Relaxed structures: Pb3SnS4

One point defect at a time was put into Pb3SnS4: S vacancy (site 1 of 3); Pb vacancy (site 1 of 2); Sn-on-Pb antisite (site 1 of 2). The perfect cell has 32 atoms. Its lattice was held, and the atoms relaxed.

Pb3SnS4 (Pmn21), relaxed in HSE06:
{"group": "Pmn2_1", "cell": {"a": 11.875, "b": 6.139, "c": 5.995}, "sites": [["Pb", "2a", 0, 0.7672, 0.9951], ["Pb", "4b", 0.25, 0.2319, 0.0068], ["S", "2a", 0, 0.2185, 0.0455], ["S", "2a", 0, 0.8113, 0.5208], ["S", "4b", 0.2491, 0.2191, 0.4952], ["Sn", "2a", 0, 0.2318, 0.4866]]}

Pb3SnS4 (Pmn21), relaxed in r2SCAN:
{"group": "Pmn2_1", "cell": {"a": 11.873, "b": 6.068, "c": 5.983}, "sites": [["Pb", "2a", 0, 0.7612, 0.996], ["Pb", "4b", 0.25, 0.2385, 0.0024], ["S", "2a", 0, 0.2274, 0.0458], ["S", "2a", 0, 0.8082, 0.5179], ["S", "4b", 0.2491, 0.2269, 0.4997], ["Sn", "2a", 0, 0.237, 0.4883]]}

A neutral S vacancy (site 1 of 3) in Pb3SnS4 (Pmn21), 32-atom cell, relaxed in HSE06:
31
Lattice="0 6.1393 5.9947 0 -6.1393 5.9947 11.8754 0 0" pbc="T T T"
S 5.938 1.392 2.75
Pb 5.938 -1.394 3.035
S 2.944 -1.336 2.964
S 8.931 -1.336 2.964
Sn 0 -1.105 3.144
Pb 2.928 1.381 3.076
Pb 8.947 1.381 3.076
Pb 0 1.293 5.633
S 0 -1.439 5.706
S 0 4.713 5.744
Pb 0 -4.782 5.896
S 2.982 -4.826 5.911
S 8.894 -4.826 5.911
S 5.938 -1.164 5.883
S 2.985 1.301 5.892
S 8.891 1.301 5.892
S 5.938 4.984 5.902
Pb 2.985 -1.466 6.039
Pb 8.89 -1.466 6.039
Pb 2.958 4.695 6.011
Pb 8.918 4.695 6.011
Sn 5.938 -4.714 6.077
Sn 5.938 1.42 6.084
S 5.938 1.364 8.741
Pb 5.938 -1.395 9.049
S 2.952 -1.326 8.951
S 8.924 -1.326 8.951
Pb 2.94 1.438 9.022
Pb 8.936 1.438 9.022
Sn 0 -1.413 9.119
S 0 1.178 9.142

A neutral S vacancy (site 1 of 3) in Pb3SnS4 (Pmn21), 32-atom cell, relaxed in PBEsol:
31
Lattice="0 5.8938 5.8831 0 -5.8938 5.8831 11.7285 0 0" pbc="T T T"
S 5.864 1.477 2.779
S 2.888 -1.425 2.943
Pb 5.864 -1.45 2.941
S 8.84 -1.425 2.943
Pb 2.861 1.437 2.949
Pb 8.868 1.437 2.949
Sn 0 -1.195 3.013
S 0 -1.455 5.638
Pb 0 1.379 5.657
S 0 4.439 5.66
Pb 0 -4.487 5.836
S 2.967 -4.456 5.84
S 8.761 -4.456 5.84
S 5.864 -1.282 5.833
S 2.967 1.434 5.82
S 8.761 1.434 5.82
S 5.864 4.609 5.842
Sn 5.864 -4.478 5.909
Pb 2.943 -1.497 5.887
Pb 8.786 -1.497 5.887
Sn 5.864 1.419 5.913
Pb 2.928 4.406 5.872
Pb 8.8 4.406 5.872
S 5.864 1.467 8.658
S 2.903 -1.43 8.825
Pb 5.864 -1.446 8.83
S 8.826 -1.43 8.825
Pb 2.917 1.465 8.806
Pb 8.811 1.465 8.806
Sn 0 -1.42 8.879
S 0 1.265 8.874

A neutral S vacancy (site 1 of 3) in Pb3SnS4 (Pmn21), 32-atom cell, relaxed in r2SCAN:
31
Lattice="0 6.0683 5.9834 0 -6.0683 5.9834 11.8731 0 0" pbc="T T T"
S 5.937 1.435 2.739
S 2.944 -1.361 2.985
Pb 5.937 -1.423 3.022
S 8.929 -1.361 2.985
Sn 0 -1.106 3.12
Pb 2.926 1.407 3.057
Pb 8.947 1.407 3.057
Pb 0 1.317 5.637
S 0 -1.479 5.677
S 0 4.593 5.717
Pb 0 -4.697 5.907
S 2.983 -4.717 5.913
S 8.89 -4.717 5.913
S 5.937 -1.168 5.89
S 2.985 1.342 5.897
S 8.888 1.342 5.897
S 5.937 4.906 5.907
Pb 2.985 -1.491 6.014
Pb 8.888 -1.491 6.014
Pb 2.959 4.598 5.985
Pb 8.914 4.598 5.985
Sn 5.937 -4.628 6.053
Sn 5.937 1.439 6.063
S 5.937 1.413 8.718
S 2.954 -1.359 8.962
Pb 5.937 -1.416 9.023
S 8.919 -1.359 8.962
Pb 2.934 1.459 8.991
Pb 8.939 1.459 8.991
Sn 0 -1.44 9.084
S 0 1.172 9.12

A neutral Pb vacancy (site 1 of 2) in Pb3SnS4 (Pmn21), 32-atom cell, relaxed in HSE06:
31
Lattice="0 6.1393 5.9947 0 -6.1393 5.9947 11.8754 0 0" pbc="T T T"
S 5.938 1.3 2.812
S 0 1.155 2.99
Pb 2.827 1.446 2.992
Pb 9.048 1.446 2.992
Pb 5.938 -1.549 3.14
Sn 0 -1.412 3.105
S 2.979 -1.324 3.078
S 8.896 -1.324 3.078
S 0 4.506 5.628
S 0 -1.433 5.707
S 3.68 -4.426 5.862
S 8.196 -4.426 5.862
Pb 2.917 -1.462 5.911
Pb 8.958 -1.462 5.911
S 5.938 -1.124 5.927
S 3.002 1.597 5.916
S 8.873 1.597 5.916
Pb 2.795 4.515 5.895
Pb 9.081 4.515 5.895
S 5.938 4.804 5.921
Pb 0 1.45 5.977
Sn 5.938 1.465 6.081
Sn 5.938 -5.095 6.389
S 5.938 1.36 8.681
S 0 1.119 8.912
Sn 0 -1.45 9.004
Pb 5.938 -1.392 8.96
Pb 2.886 1.44 8.959
Pb 8.989 1.44 8.959
S 2.981 -1.329 9.068
S 8.895 -1.329 9.068

A neutral Pb vacancy (site 1 of 2) in Pb3SnS4 (Pmn21), 32-atom cell, relaxed in PBEsol:
31
Lattice="0 5.8938 5.8831 0 -5.8938 5.8831 11.7285 0 0" pbc="T T T"
S 5.864 1.402 2.808
S 2.921 -1.425 2.908
S 8.807 -1.425 2.908
S 0 1.293 2.893
Pb 2.805 1.493 2.914
Pb 8.924 1.493 2.914
Pb 5.864 -1.572 3.039
Sn 0 -1.375 3.002
S 0 4.427 5.639
S 0 -1.443 5.664
S 3.5 -4.348 5.774
S 8.229 -4.348 5.774
Pb 0 1.461 5.849
S 3 1.506 5.815
S 8.728 1.506 5.815
Pb 2.852 -1.436 5.858
Pb 8.877 -1.436 5.858
S 5.864 -1.266 5.873
Sn 5.864 1.38 5.938
Pb 2.801 4.425 5.853
Pb 8.927 4.425 5.853
S 5.864 4.506 5.868
Sn 5.864 -4.829 6.232
S 5.864 1.409 8.587
S 2.918 -1.427 8.794
Pb 5.864 -1.441 8.785
S 8.81 -1.427 8.794
S 0 1.294 8.767
Pb 2.85 1.489 8.765
Pb 8.878 1.489 8.765
Sn 0 -1.367 8.852

A neutral Pb vacancy (site 1 of 2) in Pb3SnS4 (Pmn21), 32-atom cell, relaxed in r2SCAN:
31
Lattice="0 6.0683 5.9834 0 -6.0683 5.9834 11.8731 0 0" pbc="T T T"
S 5.937 1.37 2.82
S 2.982 -1.338 3.015
S 8.891 -1.338 3.015
S 0 1.159 2.967
Pb 2.827 1.467 2.976
Pb 9.046 1.467 2.976
Pb 5.937 -1.587 3.127
Sn 0 -1.428 3.085
S 0 4.484 5.638
S 0 -1.458 5.697
S 3.65 -4.405 5.854
S 8.224 -4.405 5.854
Pb 2.904 -1.464 5.939
Pb 8.97 -1.464 5.939
S 3.009 1.578 5.913
S 8.864 1.578 5.913
Pb 2.806 4.504 5.926
Pb 9.067 4.504 5.926
S 5.937 -1.164 5.952
Pb 0 1.451 5.959
S 5.937 4.718 5.951
Sn 5.937 1.44 6.066
Sn 5.937 -5.022 6.384
S 5.937 1.405 8.679
Pb 5.937 -1.424 8.935
S 0 1.141 8.902
Pb 2.882 1.463 8.924
Pb 8.991 1.463 8.924
Sn 0 -1.444 8.997
S 2.981 -1.343 8.996
S 8.892 -1.343 8.996

A neutral Sn-on-Pb antisite (site 1 of 2) in Pb3SnS4 (Pmn21), 32-atom cell, relaxed in HSE06:
32
Lattice="0 6.1393 5.9947 0 -6.1393 5.9947 11.8754 0 0" pbc="T T T"
S 5.938 1.336 2.727
S 0 1.114 2.757
Pb 2.974 1.413 2.945
Pb 8.901 1.413 2.945
Pb 5.938 -1.44 3.043
S 2.959 -1.346 3.029
S 8.916 -1.346 3.029
Sn 0 -1.449 3.086
S 0 -1.239 5.711
S 0 4.916 5.723
S 5.938 -1.168 5.881
S 5.938 4.97 5.877
S 2.962 -4.808 6.041
S 8.914 -4.808 6.041
Pb 2.956 -1.424 5.959
Pb 8.92 -1.424 5.959
S 2.988 1.342 6.038
S 8.887 1.342 6.038
Pb 0 1.45 6.031
Pb 2.982 4.714 5.958
Pb 8.893 4.714 5.958
Sn 0 -4.779 6.077
Sn 5.938 -4.731 6.086
Sn 5.938 1.413 6.086
S 5.938 1.341 8.726
S 0 1.149 8.804
Pb 5.938 -1.427 9.016
S 2.957 -1.34 9.024
S 8.919 -1.34 9.024
Pb 2.962 1.421 8.952
Pb 8.913 1.421 8.952
Sn 0 -1.404 9.06

A neutral Sn-on-Pb antisite (site 1 of 2) in Pb3SnS4 (Pmn21), 32-atom cell, relaxed in PBEsol:
32
Lattice="0 5.8938 5.8831 0 -5.8938 5.8831 11.7285 0 0" pbc="T T T"
S 5.864 1.441 2.744
S 0 1.298 2.8
Pb 5.864 -1.463 2.935
S 2.896 -1.444 2.914
S 8.832 -1.444 2.914
Pb 2.93 1.471 2.929
Pb 8.798 1.471 2.929
Sn 0 -1.415 2.976
S 0 -1.407 5.71
S 0 4.548 5.712
S 5.864 -1.297 5.827
S 5.864 4.603 5.827
Sn 0 -4.502 5.898
S 2.929 -4.457 5.858
Sn 5.864 -4.491 5.916
S 8.8 -4.457 5.858
Pb 2.922 -1.483 5.875
Pb 8.807 -1.483 5.875
Pb 0 1.435 5.88
S 2.963 1.44 5.856
Sn 5.864 1.401 5.917
S 8.765 1.44 5.856
Pb 2.933 4.418 5.875
Pb 8.796 4.418 5.875
S 5.864 1.441 8.634
Pb 5.864 -1.459 8.811
Sn 0 -1.39 8.845
S 2.896 -1.443 8.797
S 8.833 -1.443 8.797
S 0 1.31 8.754
Pb 2.928 1.471 8.819
Pb 8.8 1.471 8.819

A neutral Sn-on-Pb antisite (site 1 of 2) in Pb3SnS4 (Pmn21), 32-atom cell, relaxed in r2SCAN:
32
Lattice="0 6.0683 5.9834 0 -6.0683 5.9834 11.8731 0 0" pbc="T T T"
S 5.937 1.379 2.724
S 0 1.123 2.755
Pb 5.937 -1.464 3.031
S 2.958 -1.387 2.999
S 8.915 -1.387 2.999
Pb 2.974 1.445 2.969
Pb 8.899 1.445 2.969
Sn 0 -1.466 3.075
S 0 -1.263 5.699
S 0 4.826 5.709
S 5.937 -1.18 5.89
S 5.937 4.89 5.887
S 2.96 -4.702 6.006
S 8.913 -4.702 6.006
Pb 2.954 -1.45 5.972
Pb 8.919 -1.45 5.972
S 2.99 1.375 6
S 8.884 1.375 6
Pb 0 1.469 6.011
Pb 2.983 4.62 5.972
Pb 8.89 4.62 5.972
Sn 0 -4.7 6.064
Sn 5.937 -4.641 6.063
Sn 5.937 1.43 6.063
S 5.937 1.383 8.712
S 0 1.154 8.79
Pb 5.937 -1.452 8.993
Sn 0 -1.421 9.031
S 2.956 -1.383 8.982
S 8.917 -1.383 8.982
Pb 2.96 1.449 8.963
Pb 8.913 1.449 8.963
